Relaxed structures: MgY3Ag4

One point defect at a time was put into MgY3Ag4: Mg vacancy; Y vacancy (site 1 of 3); Ag vacancy. The perfect cell has 32 atoms. Its lattice was held, and the atoms relaxed.

MgY3Ag4 (P4/mmm), relaxed in r2SCAN:
{"group": "P4/mmm", "cell": {"a": 5.023, "c": 7.155}, "sites": [["Ag", "4i", 0, 0.5, 0.2573], ["Mg", "1d", 0.5, 0.5, 0.5], ["Y", "1a", 0, 0, 0], ["Y", "1b", 0, 0, 0.5], ["Y", "1c", 0.5, 0.5, 0]]}

MgY3Ag4 (P4/mmm), relaxed in PBEsol:
{"group": "P4/mmm", "cell": {"a": 4.966, "c": 7.081}, "sites": [["Ag", "4i", 0, 0.5, 0.2573], ["Mg", "1d", 0.5, 0.5, 0.5], ["Y", "1a", 0, 0, 0], ["Y", "1b", 0, 0, 0.5], ["Y", "1c", 0.5, 0.5, 0]]}

A neutral Mg vacancy in MgY3Ag4 (P4/mmm), 32-atom cell, relaxed in r2SCAN:
{"group": "I4/mmm", "cell": {"a": 10.045, "c": 14.309}, "sites": [["Ag", "16n", 0, 0.2449, 0.1198], ["Ag", "16n", 0, 0.2616, 0.3753], ["Mg", "2a", 0, 0, 0], ["Mg", "4c", 0, 0.5, 0], ["Y", "4d", 0, 0.5, 0.25], ["Y", "4e", 0, 0, 0.257], ["Y", "8f", 0.25, 0.25, 0.25], ["Y", "8h", 0.2455, 0.2455, 0.5]]}

A neutral Mg vacancy in MgY3Ag4 (P4/mmm), 32-atom cell, relaxed in PBEsol:
{"group": "I4/mmm", "cell": {"a": 9.932, "c": 14.161}, "sites": [["Ag", "16n", 0, 0.2451, 0.1195], ["Ag", "16n", 0, 0.2602, 0.3751], ["Mg", "2a", 0, 0, 0], ["Mg", "4c", 0, 0.5, 0], ["Y", "4d", 0, 0.5, 0.25], ["Y", "4e", 0, 0, 0.2563], ["Y", "8f", 0.25, 0.25, 0.25], ["Y", "8h", 0.245, 0.245, 0.5]]}

A neutral Y vacancy (site 1 of 3) in MgY3Ag4 (P4/mmm), 32-atom cell, relaxed in r2SCAN:
{"group": "I4/mmm", "cell": {"a": 10.045, "c": 14.309}, "sites": [["Ag", "16n", 0, 0.2457, 0.3731], ["Ag", "16n", 0, 0.2578, 0.1327], ["Mg", "8f", 0.25, 0.25, 0.25], ["Y", "2b", 0, 0, 0.5], ["Y", "4c", 0, 0.5, 0], ["Y", "4d", 0, 0.5, 0.25], ["Y", "4e", 0, 0, 0.2424], ["Y", "8h", 0.2405, 0.2405, 0]]}

A neutral Y vacancy (site 1 of 3) in MgY3Ag4 (P4/mmm), 32-atom cell, relaxed in PBEsol:
{"group": "I4/mmm", "cell": {"a": 9.932, "c": 14.161}, "sites": [["Ag", "16n", 0, 0.2457, 0.3733], ["Ag", "16n", 0, 0.2569, 0.1322], ["Mg", "8f", 0.25, 0.25, 0.25], ["Y", "2b", 0, 0, 0.5], ["Y", "4c", 0, 0.5, 0], ["Y", "4d", 0, 0.5, 0.25], ["Y", "4e", 0, 0, 0.2428], ["Y", "8h", 0.2408, 0.2408, 0]]}

A neutral Ag vacancy in MgY3Ag4 (P4/mmm), 32-atom cell, relaxed in r2SCAN (doubtful: the result may have an error that comes from the set-up or the analysis):
{"group": "Imm2", "cell": {"a": 10.045, "b": 10.045, "c": 14.309}, "sites": [["Ag", "2a", 0, 0, 0.1252], ["Ag", "2a", 0, 0, 0.6278], ["Ag", "2a", 0, 0, 0.8749], ["Ag", "2b", 0, 0.5, 0.1151], ["Ag", "2b", 0, 0.5, 0.3805], ["Ag", "2b", 0, 0.5, 0.621], ["Ag", "2b", 0, 0.5, 0.8837], ["Ag", "8e", 0.2473, 0.2521, 0.1205], ["Ag", "8e", 0.2476, 0.2488, 0.8779], ["Mg", "4d", 0, 0.2511, 0.0006], ["Mg", "4d", 0, 0.2568, 0.5025], ["Y", "4c", 0.2368, 0, 0.4953], ["Y", "4c", 0.2459, 0.5, 0.2481], ["Y", "4c", 0.2472, 0, 0.0003], ["Y", "4c", 0.2499, 0, 0.2491], ["Y", "4d", 0, 0.2483, 0.2534], ["Y", "4d", 0, 0.2518, 0.7504]]}

A neutral Ag vacancy in MgY3Ag4 (P4/mmm), 32-atom cell, relaxed in PBEsol (doubtful: the result may have an error that comes from the set-up or the analysis):
{"group": "Imm2", "cell": {"a": 9.932, "b": 9.932, "c": 14.161}, "sites": [["Ag", "2a", 0, 0, 0.1244], ["Ag", "2a", 0, 0, 0.6277], ["Ag", "2a", 0, 0, 0.875], ["Ag", "2b", 0, 0.5, 0.1151], ["Ag", "2b", 0, 0.5, 0.3807], ["Ag", "2b", 0, 0.5, 0.6209], ["Ag", "2b", 0, 0.5, 0.8837], ["Ag", "8e", 0.2472, 0.2521, 0.1207], ["Ag", "8e", 0.2473, 0.2481, 0.878], ["Mg", "4d", 0, 0.2508, 0.0006], ["Mg", "4d", 0, 0.2552, 0.5021], ["Y", "4c", 0.2372, 0, 0.4953], ["Y", "4c", 0.2459, 0.5, 0.2479], ["Y", "4c", 0.2477, 0, 0.0005], ["Y", "4c", 0.2495, 0, 0.2493], ["Y", "4d", 0, 0.2482, 0.2536], ["Y", "4d", 0, 0.2522, 0.7503]]}
